Relaxed structures: La4GeP2

Films of La4GeP2 were cut with (010) or (110) faces. Each has the bulk's composition, and bare surfaces. Indices refer to the conventional cell of the ordered crystal (Cmcm). The in-plane lattice was held at the bulk's, and all atoms relaxed.

La4GeP2 (Cmcm), relaxed in PBEsol:
{"group": "Cmcm", "cell": {"a": 4.238, "b": 13.68, "c": 13.903}, "sites": [["Ge", "4c", 0, 0.1042, 0.75], ["La", "4a", 0, 0, 0], ["La", "4c", 0, 0.4502, 0.75], ["La", "8f", 0, 0.2743, 0.1234], ["P", "8f", 0, 0.3611, 0.5615]]}

The (010) surface of La4GeP2 (Cmcm), 13.7 Å film, relaxed in r2SCAN:
28
Lattice="14.0751 0 0 0 4.3059 0 0 0 26.0094" pbc="T T F"
La 8.809 0 6.62
La 12.304 0 6.62
P 0.705 0 7.723
P 6.332 0 7.723
Ge 10.556 2.153 7.973
La 3.519 0 8.613
La 0.09 2.153 9.633
La 6.948 2.153 9.633
La 10.556 0 10.252
Ge 3.519 2.153 10.748
P 7.946 0 11.539
P 13.166 0 11.539
La 1.778 0 12.607
La 5.259 0 12.607
La 8.816 2.153 13.402
La 12.297 2.153 13.402
P 0.909 2.153 14.47
P 6.129 2.153 14.47
Ge 10.556 0 15.261
La 3.519 2.153 15.757
La 7.127 0 16.376
La 13.985 0 16.376
La 10.556 2.153 17.396
Ge 3.519 0 18.037
P 7.743 2.153 18.286
P 13.37 2.153 18.286
La 1.772 2.153 19.389
La 5.266 2.153 19.389

The (010) surface of La4GeP2 (Cmcm), 13.7 Å film, relaxed in PBEsol:
28
Lattice="13.9018 0 0 0 4.2378 0 0 0 26.0094" pbc="T T F"
La 8.711 0 6.737
La 12.142 0 6.737
P 0.704 0 7.789
P 6.247 0 7.789
Ge 10.426 2.119 8.088
La 3.475 0 8.664
La 0.088 2.119 9.694
La 6.863 2.119 9.694
La 10.426 0 10.32
Ge 3.475 2.119 10.788
P 7.846 0 11.574
P 13.007 0 11.574
La 1.765 0 12.603
La 5.186 0 12.603
La 8.716 2.119 13.406
La 12.137 2.119 13.406
P 0.895 2.119 14.435
P 6.056 2.119 14.435
Ge 10.426 0 15.221
La 3.475 2.119 15.69
La 7.039 0 16.316
La 13.814 0 16.316
La 10.426 2.119 17.345
Ge 3.475 0 17.921
P 7.655 2.119 18.22
P 13.198 2.119 18.22
La 1.76 2.119 19.273
La 5.191 2.119 19.273

The (110) surface of La4GeP2 (Cmcm), 8.1 Å film, relaxed in r2SCAN:
28
Lattice="14.0751 0 0 0 7.2846 0 0 0 20.6982" pbc="T T F"
La 10.556 0.151 6.401
P 8.136 6.206 6.98
P 12.977 6.206 6.98
La 1.469 5.175 7.202
La 5.569 5.175 7.202
Ge 10.556 2.32 8.414
La 7.411 1.278 8.515
La 13.701 1.278 8.515
Ge 3.519 6.914 8.455
La 3.519 2.502 9.477
La 8.836 4.87 9.548
La 12.277 4.87 9.548
P 0.862 3.778 9.6
P 6.176 3.778 9.6
P 7.9 0.057 11.098
P 13.213 0.057 11.098
La 10.556 1.333 11.221
La 1.799 6.25 11.15
La 5.239 6.25 11.15
La 0.374 2.557 12.183
La 6.664 2.557 12.183
Ge 10.556 4.206 12.243
Ge 3.519 1.515 12.285
La 8.506 5.945 13.496
La 12.606 5.945 13.496
P 1.098 4.914 13.719
P 5.939 4.914 13.719
La 3.519 3.684 14.297

The (110) surface of La4GeP2 (Cmcm), 8.1 Å film, relaxed in PBEsol:
28
Lattice="13.9018 0 0 0 7.1612 0 0 0 20.6982" pbc="T T F"
La 10.426 0.065 6.491
P 8.001 6.052 7.037
P 12.851 6.052 7.037
La 1.477 5.042 7.266
La 5.474 5.042 7.266
Ge 10.426 2.287 8.398
Ge 3.475 6.876 8.443
La 7.259 1.249 8.516
La 13.594 1.249 8.516
La 3.475 2.526 9.569
P 0.841 3.726 9.647
P 6.11 3.726 9.647
La 8.746 4.78 9.567
La 12.106 4.78 9.567
P 7.792 0.044 11.051
P 13.061 0.044 11.051
La 10.426 1.244 11.129
La 1.796 6.151 11.131
La 5.155 6.151 11.131
La 0.308 2.521 12.182
La 6.643 2.521 12.182
Ge 3.475 1.483 12.3
Ge 10.426 4.055 12.255
La 8.428 5.889 13.432
La 12.425 5.889 13.432
P 1.05 4.879 13.662
P 5.9 4.879 13.662
La 3.475 3.704 14.207
